Computed properties of HfCrN2 (P3m1)

This crystal was built from HfWN2 (P3m1; itself made from NbN by substitution) by replacing W by Cr.

PBEsol: plane-wave DFT (VASP), gave the structure
r2SCAN: meta-GGA DFT (VASP), at the PBEsol geometry

Computing times, on virtual CPUs of a shared server
Method | k-points | One run
PBEsol (VASP) | 14×14×7 | 3.2 min on 2 CPUs
r2SCAN (VASP) | 14×14×7 | 13 min on 4 CPUs
One run is the wall time to compute the 4-atom cell from scratch, at fixed geometry with those k-points, plus any analysis of its bands, orbitals and charges, which differs between methods.

The cell's proportions changed by 27% as it relaxed. The Fermi velocity is from interpolated bands, which at times puts it 10 to 20% too low. The density of states is a broadened average over interpolated bands, and can be 20% or more from the value at the Fermi level itself. Bulk HfCrN2 was computed with parallel spins. At its relaxed geometry under PBEsol, the lower of two antiparallel starts ends about 35 meV per magnetic atom lower, so the moment, gap and stability given are not the ground state's.

The crystal is trigonal (P3m1). Its primitive cell in JSON:
{"lattice_angstrom": [[3.3336, 0.0, 0.0], [-1.6668, 2.887, 0.0], [0.0, 0.0, 5.0732]], "species": ["N", "N", "Hf", "Cr"], "fractional": [[0.3333, 0.6667, 0.363], [0.6667, 0.3333, 0.9229], [0.6667, 0.3333, 0.5075], [0.3333, 0.6667, 0.9766]]}

Formation energy (eV/atom): PBEsol gives −0.944
Spin moment per atom (μB): PBEsol gives 0.51, r2SCAN gives 0.67
Volume per atom (Å³): PBEsol gives 12.21
Density of states at E_F (states/eV per atom): PBEsol gives 0.59, r2SCAN gives 0.51
Mean Fermi velocity (10⁵ m/s): PBEsol gives 3.5, r2SCAN gives 3.8

It has no band gap in PBEsol, and the states at the Fermi level are mainly Cr d. The machine-learned potential PET-OMat-S has no result, as it relaxes the crystal to another structure.